Computed properties of BaTiO2Te (P4mm)

This crystal was derived from BaTiO2S (P4mm; itself made from BaTiO3 by substitution) by replacing S by Te.

Method
PBE: plane-wave DFT (VASP), gave the structure
SevenNet-l3i5: machine-learned potential, relaxed for itself

Computing times, on virtual CPUs of a shared server
Method | k-points | One run
PBE (VASP) | 9×9×6 | 2.8 min on 1 CPU
r2SCAN (VASP) | 9×9×6 | 2.9 min on 4 CPUs
SevenNet-l3i5 | n/a | under 1 s on 1 CPU
One run is the wall time to compute the 5-atom cell from scratch, at fixed geometry with those k-points, plus any analysis of its bands, orbitals and charges, which differs between methods.

A machine-learned potential finds that this structure, once disturbed, distorts and gains at least 199 meV per atom. The density of states is a broadened average over interpolated bands, and can be 20% or more from the value at the Fermi level itself.

Structure
data_BaTiO2Te
_symmetry_space_group_name_H-M 'P4mm'
_symmetry_Int_Tables_number 99
_cell_length_a 3.952
_cell_length_b 3.952
_cell_length_c 6.935
_cell_angle_alpha 90
_cell_angle_beta 90
_cell_angle_gamma 90
loop_
_atom_site_label
_atom_site_fract_x
_atom_site_fract_y
_atom_site_fract_z
O1 0 0.5 0.0238
Te1 0 0 0.4607
Ti1 0 0 0.0867
Ba1 0.5 0.5 0.765

Properties
Formation energy (eV/atom): PBE gives −2.215, SevenNet-l3i5 gives −2.224
Volume per atom (Å³): PBE gives 21.66, SevenNet-l3i5 gives 22.27
Density of states at E_F (states/eV per atom): PBE gives 0.18

It has no band gap in PBE, and the states at the Fermi level are mainly Te p and Ti d.

Stability
At 0 K, SevenNet-l3i5 finds it unstable, with imaginary vibration at the zone centre (down to 282i cm⁻¹).